Relaxed structures: Ir3Ni

In Ir3Ni, one Ni atom in 8 was replaced by Pd or Pt. All runs used one cell of 32 atoms, in which the atoms and the lattice relaxed.

Ir3Ni (P4/mmm), relaxed in HSE06:
{"group": "P4/mmm", "cell": {"a": 2.697, "c": 7.217}, "sites": [["Ir", "1b", 0, 0, 0.5], ["Ir", "2h", 0.5, 0.5, 0.238], ["Ni", "1a", 0, 0, 0]]}

Ir3Ni (P4/mmm), relaxed in HSE12:
{"group": "P4/mmm", "cell": {"a": 2.694, "c": 7.192}, "sites": [["Ir", "1b", 0, 0, 0.5], ["Ir", "2h", 0.5, 0.5, 0.2377], ["Ni", "1a", 0, 0, 0]]}

Pd substituting for Ni in Ir3Ni (P4/mmm), 1 in 8, relaxed in r2SCAN:
{"group": "I4/mmm", "cell": {"a": 7.651, "c": 14.722}, "sites": [["Ir", "4d", 0, 0.5, 0.25], ["Ir", "4e", 0, 0, 0.2499], ["Ir", "8f", 0.25, 0.25, 0.25], ["Ir", "16n", 0, 0.2495, 0.3805], ["Ir", "16n", 0, 0.2536, 0.1219], ["Ni", "2b", 0, 0, 0.5], ["Ni", "4c", 0, 0.5, 0], ["Ni", "8h", 0.2482, 0.2482, 0.5], ["Pd", "2a", 0, 0, 0]]}

Pd substituting for Ni in Ir3Ni (P4/mmm), 1 in 8, relaxed in PBEsol:
{"group": "I4/mmm", "cell": {"a": 7.615, "c": 14.705}, "sites": [["Ir", "4d", 0, 0.5, 0.25], ["Ir", "4e", 0, 0, 0.25], ["Ir", "8f", 0.25, 0.25, 0.25], ["Ir", "16n", 0, 0.2496, 0.38], ["Ir", "16n", 0, 0.2533, 0.1222], ["Ni", "2b", 0, 0, 0.5], ["Ni", "4c", 0, 0.5, 0], ["Ni", "8h", 0.2482, 0.2482, 0.5], ["Pd", "2a", 0, 0, 0]]}

Pd substituting for Ni in Ir3Ni (P4/mmm), 1 in 8, relaxed in HSE06:
{"group": "I4/mmm", "cell": {"a": 7.631, "c": 14.588}, "sites": [["Ir", "4d", 0, 0.5, 0.25], ["Ir", "4e", 0, 0, 0.25], ["Ir", "8f", 0.25, 0.25, 0.25], ["Ir", "16n", 0, 0.2496, 0.3806], ["Ir", "16n", 0, 0.2534, 0.1217], ["Ni", "2b", 0, 0, 0.5], ["Ni", "4c", 0, 0.5, 0], ["Ni", "8h", 0.2481, 0.2481, 0.5], ["Pd", "2a", 0, 0, 0]]}

Pd substituting for Ni in Ir3Ni (P4/mmm), 1 in 8, relaxed in HSE12:
{"group": "I4/mmm", "cell": {"a": 7.623, "c": 14.54}, "sites": [["Ir", "4d", 0, 0.5, 0.25], ["Ir", "4e", 0, 0, 0.2501], ["Ir", "8f", 0.25, 0.25, 0.25], ["Ir", "16n", 0, 0.2496, 0.3808], ["Ir", "16n", 0, 0.2534, 0.1216], ["Ni", "2b", 0, 0, 0.5], ["Ni", "4c", 0, 0.5, 0], ["Ni", "8h", 0.248, 0.248, 0.5], ["Pd", "2a", 0, 0, 0]]}

Pt substituting for Ni in Ir3Ni (P4/mmm), 1 in 8, relaxed in r2SCAN:
{"group": "I4/mmm", "cell": {"a": 7.648, "c": 14.765}, "sites": [["Ir", "4d", 0, 0.5, 0.25], ["Ir", "4e", 0, 0, 0.2505], ["Ir", "8f", 0.25, 0.25, 0.25], ["Ir", "16n", 0, 0.2495, 0.3805], ["Ir", "16n", 0, 0.2537, 0.1223], ["Ni", "2b", 0, 0, 0.5], ["Ni", "4c", 0, 0.5, 0], ["Ni", "8h", 0.2487, 0.2487, 0.5], ["Pt", "2a", 0, 0, 0]]}

Pt substituting for Ni in Ir3Ni (P4/mmm), 1 in 8, relaxed in PBEsol:
{"group": "I4/mmm", "cell": {"a": 7.612, "c": 14.75}, "sites": [["Ir", "4d", 0, 0.5, 0.25], ["Ir", "4e", 0, 0, 0.2505], ["Ir", "8f", 0.25, 0.25, 0.25], ["Ir", "16n", 0, 0.2495, 0.38], ["Ir", "16n", 0, 0.2534, 0.1226], ["Ni", "2b", 0, 0, 0.5], ["Ni", "4c", 0, 0.5, 0], ["Ni", "8h", 0.2492, 0.2492, 0.5], ["Pt", "2a", 0, 0, 0]]}

Pt substituting for Ni in Ir3Ni (P4/mmm), 1 in 8, relaxed in HSE06:
{"group": "I4/mmm", "cell": {"a": 7.631, "c": 14.622}, "sites": [["Ir", "4d", 0, 0.5, 0.25], ["Ir", "4e", 0, 0, 0.2506], ["Ir", "8f", 0.25, 0.25, 0.25], ["Ir", "16n", 0, 0.2497, 0.3806], ["Ir", "16n", 0, 0.2533, 0.1221], ["Ni", "2b", 0, 0, 0.5], ["Ni", "4c", 0, 0.5, 0], ["Ni", "8h", 0.2478, 0.2478, 0.5], ["Pt", "2a", 0, 0, 0]]}

Pt substituting for Ni in Ir3Ni (P4/mmm), 1 in 8, relaxed in HSE12:
{"group": "I4/mmm", "cell": {"a": 7.621, "c": 14.577}, "sites": [["Ir", "4d", 0, 0.5, 0.25], ["Ir", "4e", 0, 0, 0.2506], ["Ir", "8f", 0.25, 0.25, 0.25], ["Ir", "16n", 0, 0.2497, 0.3808], ["Ir", "16n", 0, 0.2534, 0.1219], ["Ni", "2b", 0, 0, 0.5], ["Ni", "4c", 0, 0.5, 0], ["Ni", "8h", 0.2478, 0.2478, 0.5], ["Pt", "2a", 0, 0, 0]]}
